Relaxed structures: TaNb5N6

Biaxial strain was applied to TaNb5N6 in the (0001) plane. Positive strain is tensile. The atoms and the rest of the lattice relaxed, so that the only stress is the imposed one.

TaNb5N6 (P-6m2), -1.2% biaxial strain in the (0001) plane, relaxed in PBE (VASP):
{"group": "P-6m2", "cell": {"a": 2.945, "c": 16.828}, "sites": [["N", "2i", "2/3", "1/3", 0.0832], ["N", "2i", "2/3", "1/3", 0.2497], ["N", "2i", "2/3", "1/3", 0.4168], ["Nb", "1c", "1/3", "2/3", 0], ["Nb", "2g", 0, 0, 0.1664], ["Nb", "2h", "1/3", "2/3", 0.3327], ["Ta", "1b", 0, 0, 0.5]]}

TaNb5N6 (P-6m2), +1.2% biaxial strain in the (0001) plane, relaxed in PBE (VASP):
{"group": "P-6m2", "cell": {"a": 3.016, "c": 16.62}, "sites": [["N", "2i", "2/3", "1/3", 0.0832], ["N", "2i", "2/3", "1/3", 0.2497], ["N", "2i", "2/3", "1/3", 0.417], ["Nb", "1c", "1/3", "2/3", 0], ["Nb", "2g", 0, 0, 0.1664], ["Nb", "2h", "1/3", "2/3", 0.3327], ["Ta", "1b", 0, 0, 0.5]]}

TaNb5N6 (P-6m2), +2.4% biaxial strain in the (0001) plane, relaxed in PBE (VASP):
{"group": "P-6m2", "cell": {"a": 3.052, "c": 16.519}, "sites": [["N", "2i", "2/3", "1/3", 0.0832], ["N", "2i", "2/3", "1/3", 0.2498], ["N", "2i", "2/3", "1/3", 0.4171], ["Nb", "1c", "1/3", "2/3", 0], ["Nb", "2g", 0, 0, 0.1664], ["Nb", "2h", "1/3", "2/3", 0.3327], ["Ta", "1b", 0, 0, 0.5]]}

TaNb5N6 (P-6m2), +2.4% biaxial strain in the (0001) plane, other dimensions held, relaxed in PBE (VASP):
{"group": "P-6m2", "cell": {"a": 3.052, "c": 16.721}, "sites": [["N", "2i", "2/3", "1/3", 0.0832], ["N", "2i", "2/3", "1/3", 0.2498], ["N", "2i", "2/3", "1/3", 0.4171], ["Nb", "1c", "1/3", "2/3", 0], ["Nb", "2g", 0, 0, 0.1664], ["Nb", "2h", "1/3", "2/3", 0.3327], ["Ta", "1b", 0, 0, 0.5]]}
